Relaxed structures: InN

Shear strain was applied to InN between [110] and [001]. The strain is the decrease of the right angle between them, in hundredths of a radian. Only the atoms relaxed in the strained cells.

InN (Fm-3m), relaxed in optB88-vdW (VASP):
{"group": "Fm-3m", "cell": {"a": 4.703}, "sites": [["In", "4a", 0, 0, 0], ["N", "4b", 0, 0, 0.5]]}

InN (Fm-3m), relaxed in HSE12+SOC (our DFT code):
{"group": "Fm-3m", "cell": {"a": 4.626}, "sites": [["In", "4a", 0, 0, 0], ["N", "4b", 0, 0, 0.5]]}

InN (Fm-3m), +2.25% shear strain between [110] and [001], relaxed in HSE06 (our DFT code):
{"group": "C2/m", "cell": {"a": 5.621, "b": 3.28, "c": 3.28, "beta": 124.4}, "sites": [["In", "2a", 0, 0, 0], ["N", "2d", 0, 0.5, 0.5]]}

InN (Fm-3m), +2.25% shear strain between [110] and [001], relaxed in r2SCAN (our DFT code):
{"group": "C2/m", "cell": {"a": 5.641, "b": 3.292, "c": 3.292, "beta": 124.4}, "sites": [["In", "2a", 0, 0, 0], ["N", "2d", 0, 0.5, 0.5]]}

InN (Fm-3m), +2.25% shear strain between [110] and [001], relaxed in r2SCAN+D3(BJ) (GPAW):
{"group": "C2/m", "cell": {"a": 5.62, "b": 3.279, "c": 3.28, "beta": 124.4}, "sites": [["In", "2a", 0, 0, 0], ["N", "2d", 0, 0.5, 0.5]]}

InN (Fm-3m), +2.25% shear strain between [110] and [001], relaxed in HSE12+SOC (our DFT code):
{"group": "C2/m", "cell": {"a": 5.605, "b": 3.271, "c": 3.271, "beta": 124.4}, "sites": [["In", "2a", 0, 0, 0], ["N", "2d", 0, 0.5, 0.5]]}

InN (Fm-3m), +4.5% shear strain between [110] and [001], relaxed in HSE06 (our DFT code):
{"group": "C2/m", "cell": {"a": 5.561, "b": 3.28, "c": 3.281, "beta": 123.54}, "sites": [["In", "2a", 0, 0, 0], ["N", "2d", 0, 0.5, 0.5]]}

InN (Fm-3m), +4.5% shear strain between [110] and [001], relaxed in PBEsol (Quantum ESPRESSO):
{"group": "C2/m", "cell": {"a": 5.563, "b": 3.281, "c": 3.282, "beta": 123.54}, "sites": [["In", "2a", 0, 0, 0], ["N", "2d", 0, 0.5, 0.5]]}

InN (Fm-3m), +4.5% shear strain between [110] and [001], relaxed in r2SCAN (our DFT code):
{"group": "C2/m", "cell": {"a": 5.581, "b": 3.292, "c": 3.293, "beta": 123.54}, "sites": [["In", "2a", 0, 0, 0], ["N", "2d", 0, 0.5, 0.5]]}

InN (Fm-3m), +4.5% shear strain between [110] and [001], relaxed in r2SCAN+D3(BJ) (GPAW):
{"group": "C2/m", "cell": {"a": 5.56, "b": 3.279, "c": 3.28, "beta": 123.54}, "sites": [["In", "2a", 0, 0, 0], ["N", "2d", 0, 0.5, 0.5]]}

InN (Fm-3m), +4.5% shear strain between [110] and [001], relaxed in HSE12+SOC (our DFT code):
{"group": "C2/m", "cell": {"a": 5.545, "b": 3.271, "c": 3.272, "beta": 123.54}, "sites": [["In", "2a", 0, 0, 0], ["N", "2d", 0, 0.5, 0.5]]}

InN (Fm-3m), +6.75% shear strain between [110] and [001], relaxed in HSE06 (our DFT code):
{"group": "C2/m", "cell": {"a": 5.501, "b": 3.28, "c": 3.282, "beta": 122.67}, "sites": [["In", "2a", 0, 0, 0], ["N", "2d", 0, 0.5, 0.5]]}

InN (Fm-3m), +6.75% shear strain between [110] and [001], relaxed in PBEsol (Quantum ESPRESSO):
{"group": "C2/m", "cell": {"a": 5.503, "b": 3.281, "c": 3.283, "beta": 122.67}, "sites": [["In", "2a", 0, 0, 0], ["N", "2d", 0, 0.5, 0.5]]}

InN (Fm-3m), +6.75% shear strain between [110] and [001], relaxed in r2SCAN (our DFT code):
{"group": "C2/m", "cell": {"a": 5.52, "b": 3.292, "c": 3.294, "beta": 122.67}, "sites": [["In", "2a", 0, 0, 0], ["N", "2d", 0, 0.5, 0.5]]}

InN (Fm-3m), +6.75% shear strain between [110] and [001], relaxed in optB88-vdW (VASP):
{"group": "C2/m", "cell": {"a": 5.577, "b": 3.325, "c": 3.327, "beta": 122.67}, "sites": [["In", "2a", 0, 0, 0], ["N", "2d", 0, 0.5, 0.5]]}

InN (Fm-3m), +6.75% shear strain between [110] and [001], relaxed in vdW-DF3-opt2 (Quantum ESPRESSO):
{"group": "C2/m", "cell": {"a": 5.541, "b": 3.304, "c": 3.306, "beta": 122.67}, "sites": [["In", "2a", 0, 0, 0], ["N", "2d", 0, 0.5, 0.5]]}

InN (Fm-3m), +6.75% shear strain between [110] and [001], relaxed in r2SCAN+D3(BJ) (GPAW):
{"group": "C2/m", "cell": {"a": 5.5, "b": 3.279, "c": 3.281, "beta": 122.67}, "sites": [["In", "2a", 0, 0, 0], ["N", "2d", 0, 0.5, 0.5]]}

InN (Fm-3m), +6.75% shear strain between [110] and [001], relaxed in HSE12+SOC (our DFT code):
{"group": "C2/m", "cell": {"a": 5.485, "b": 3.271, "c": 3.273, "beta": 122.67}, "sites": [["In", "2a", 0, 0, 0], ["N", "2d", 0, 0.5, 0.5]]}
